Relaxed structures: KRhF6

Films of KRhF6 with (11-20) faces were cut to different thicknesses. Each has the bulk's composition, and bare surfaces. The in-plane lattice was held at the bulk's, and all atoms relaxed.

KRhF6 (R-3), spin-polarized, relaxed in r2SCAN:
{"group": "R-3", "cell": {"a": 7.41, "c": 7.229}, "sites": [["F", "18f", 0.064, 0.8348, 0.6506], ["K", "3a", 0, 0, 0], ["Rh", "3b", 0, 0, 0.5]]}

KRhF6 (R-3), spin-polarized, relaxed in PBEsol:
{"group": "R-3", "cell": {"a": 7.488, "c": 7.327}, "sites": [["F", "18f", 0.0726, 0.8448, 0.6504], ["K", "3a", 0, 0, 0], ["Rh", "3b", 0, 0, 0.5]]}

KRhF6 (R-3), spin-polarized, relaxed in HSE06:
{"group": "R-3", "cell": {"a": 7.646, "c": 7.468}, "sites": [["F", "18f", 0.0869, 0.8614, 0.6443], ["K", "3a", 0, 0, 0], ["Rh", "3b", 0, 0, 0.5]]}

The (11-20) surface of KRhF6 (R-3), 3.7 Å film, spin-polarized, relaxed in r2SCAN:
8
Lattice="4.9102 -0.0057 0 -1.3532 6.3014 0 0 0 15.8672" pbc="T T F"
F 3.557 0.713 6.619
F -0.014 5.599 6.624
Rh 2.455 -0.003 7.934
F 1.523 1.642 7.948
K -0.677 3.151 7.934
F 2.034 4.653 7.92
F 3.571 0.697 9.243
F 0 5.583 9.248

The (11-20) surface of KRhF6 (R-3), 3.7 Å film, spin-polarized, relaxed in PBEsol:
8
Lattice="4.9653 0 0 -1.361 6.3795 0 0 0 15.8672" pbc="T T F"
F 3.546 0.808 6.635
F 0.051 5.577 6.637
Rh 2.483 0 7.934
F 1.421 1.557 7.94
K -0.681 3.19 7.934
F 2.184 4.823 7.927
F 3.553 0.803 9.23
F 0.059 5.571 9.232

The (11-20) surface of KRhF6 (R-3), 3.7 Å film, spin-polarized, relaxed in HSE06:
8
Lattice="5.0729 -0.0094 0 -1.4026 6.5057 0 0 0 15.8672" pbc="T T F"
F 3.555 0.659 6.582
F 0.063 5.562 6.725
F 1.467 1.533 7.819
Rh 2.536 -0.005 7.934
K -0.701 3.253 7.934
F 2.204 4.964 8.048
F 3.607 0.934 9.142
F 0.115 5.837 9.286

The (11-20) surface of KRhF6 (R-3), 7.5 Å film, spin-polarized, relaxed in r2SCAN:
16
Lattice="4.9102 -0.0057 0 -1.3532 6.3014 0 0 0 19.6111" pbc="T T F"
F 3.587 0.65 6.511
F -0.065 5.661 6.539
F 1.606 1.677 7.849
F 1.958 4.617 7.799
Rh 1.106 6.298 7.818
K -0.676 3.152 8.099
F 3.626 0.621 9.144
F -0.018 5.655 9.172
F 2.899 3.791 10.439
F 0.607 2.524 10.467
K 3.556 6.294 11.512
F 2.627 1.468 11.762
Rh 1.775 3.149 11.793
F 0.922 4.829 11.812
F 0.646 2.495 13.1
F 2.946 3.786 13.072

The (11-20) surface of KRhF6 (R-3), 7.5 Å film, spin-polarized, relaxed in PBEsol:
16
Lattice="4.9653 0 0 -1.361 6.3795 0 0 0 19.6111" pbc="T T F"
F 3.617 0.727 6.515
F -0.025 5.702 6.521
Rh 2.49 0.007 7.796
F 1.576 1.646 7.834
F 2.044 4.749 7.775
K 4.279 3.192 8.149
F 3.645 0.672 9.122
F 0.002 5.689 9.13
F 0.639 2.518 10.489
F 2.922 3.88 10.481
K -1.355 6.377 11.462
F 2.709 1.544 11.777
Rh 1.795 3.183 11.815
F 0.88 4.821 11.836
F 0.668 2.463 13.096
F 2.949 3.867 13.09

The (11-20) surface of KRhF6 (R-3), 7.5 Å film, spin-polarized, relaxed in HSE06:
16
Lattice="5.0729 -0.0094 0 -1.4026 6.5057 0 0 0 19.6111" pbc="T T F"
F 3.52 0.424 6.336
F -0.162 5.633 6.638
F 1.642 1.553 7.72
Rh 1.114 6.405 7.737
F 1.966 4.741 7.787
K -0.618 3.217 8.187
F 3.776 0.649 8.923
F 0.105 5.881 9.183
F 2.864 3.868 10.428
F 0.595 2.594 10.689
K 4.989 0.027 11.424
F 1.003 5.008 11.824
F 2.73 1.691 11.891
Rh 1.855 3.344 11.874
F 3.131 4.116 12.973
F 0.852 2.82 13.275

The (11-20) surface of KRhF6 (R-3), 11.2 Å film, spin-polarized, relaxed in r2SCAN:
24
Lattice="4.9102 -0.0057 0 -1.3532 6.3014 0 0 0 23.355" pbc="T T F"
F 3.295 0.599 6.419
F -0.363 5.702 6.885
F 1.834 4.518 7.603
Rh 1.106 6.229 7.905
K 4.212 3.113 8.117
F 1.72 1.638 8.199
F 3.923 0.439 8.976
F 0.264 5.571 9.423
F 2.68 3.938 10.24
F 0.332 2.655 10.578
F 2.572 1.518 11.284
K 0 0 11.677
Rh 1.778 3.148 11.677
F 0.985 4.778 12.071
F 3.225 3.64 12.777
F 0.876 2.358 13.115
F 3.293 0.725 13.932
F -0.366 5.857 14.379
K -0.655 3.182 15.238
F 1.837 4.658 15.156
Rh 2.451 0.067 15.45
F 1.723 1.778 15.752
F 3.92 0.594 16.47
F 0.262 5.697 16.936

The (11-20) surface of KRhF6 (R-3), 11.2 Å film, spin-polarized, relaxed in PBEsol:
24
Lattice="4.9653 0 0 -1.361 6.3795 0 0 0 23.355" pbc="T T F"
F 3.651 0.732 6.476
F -0.006 5.744 6.469
F 2.049 4.737 7.693
Rh 2.52 0.008 7.754
F 1.632 1.66 7.813
K -0.663 3.186 8.065
F 3.688 0.631 9.079
F 0.029 5.689 9.075
F 2.925 3.863 10.336
F 0.592 2.537 10.403
F 2.669 1.536 11.636
K 0 0 11.677
Rh 1.802 3.19 11.677
F 0.935 4.844 11.719
F 0.679 2.517 13.019
F 3.012 3.842 12.952
F 3.576 0.69 14.28
F -0.084 5.749 14.276
K 4.268 3.194 15.29
F 1.972 4.719 15.542
Rh 1.084 6.372 15.601
F 1.555 1.642 15.662
F 3.61 0.636 16.886
F -0.047 5.647 16.879
